Relaxed structures: Ge3N4

In Ge3N4, one N atom in 16 was replaced by C, O or S. All runs used one cell of 28 atoms, in which the atoms and the lattice relaxed.

C substituting for N in Ge3N4 (I-43d), 1 in 16, spin-polarized, relaxed in PBEsol (GPAW):
{"group": "R3", "cell": {"a": 9.751, "c": 11.769}, "sites": [["C", "3a", 0, 0, 0.7763], ["Ge", "9b", 0.1621, 0.7078, 0.4576], ["Ge", "9b", 0.1656, 0.4583, 0.707], ["Ge", "9b", 0.1661, 0.4566, 0.2096], ["Ge", "9b", 0.1684, 0.7089, 0.958], ["N", "3a", 0, 0, 0.0178], ["N", "3a", 0, 0, 0.2771], ["N", "3a", 0, 0, 0.5348], ["N", "9b", 0.1479, 0.8028, 0.3248], ["N", "9b", 0.1496, 0.3465, 0.5755], ["N", "9b", 0.1499, 0.3502, 0.0748], ["N", "9b", 0.1513, 0.7972, 0.8241]]}

O substituting for N in Ge3N4 (I-43d), 1 in 16, relaxed in PBEsol (GPAW):
{"group": "R3", "cell": {"a": 9.741, "c": 11.869}, "sites": [["Ge", "9b", 0.1603, 0.7091, 0.4579], ["Ge", "9b", 0.1665, 0.459, 0.708], ["Ge", "9b", 0.1667, 0.4579, 0.2085], ["Ge", "9b", 0.1687, 0.7095, 0.9582], ["N", "3a", 0, 0, 0.0208], ["N", "3a", 0, 0, 0.2756], ["N", "3a", 0, 0, 0.5289], ["N", "9b", 0.149, 0.8015, 0.3242], ["N", "9b", 0.1498, 0.3485, 0.5756], ["N", "9b", 0.1502, 0.3495, 0.0753], ["N", "9b", 0.1515, 0.801, 0.8251], ["O", "3a", 0, 0, 0.7762]]}

S substituting for N in Ge3N4 (I-43d), 1 in 16, relaxed in PBEsol (GPAW):
{"group": "R3", "cell": {"a": 9.869, "c": 11.956}, "sites": [["Ge", "9b", 0.136, 0.7143, 0.4616], ["Ge", "9b", 0.1664, 0.4606, 0.7075], ["Ge", "9b", 0.1722, 0.4578, 0.2106], ["Ge", "9b", 0.1762, 0.7143, 0.9587], ["N", "3a", 0, 0, 0.021], ["N", "3a", 0, 0, 0.2719], ["N", "3a", 0, 0, 0.518], ["N", "9b", 0.141, 0.8027, 0.3235], ["N", "9b", 0.1439, 0.3401, 0.5789], ["N", "9b", 0.15, 0.3498, 0.0758], ["N", "9b", 0.1548, 0.7986, 0.8257], ["S", "3a", 0, 0, 0.7625]]}
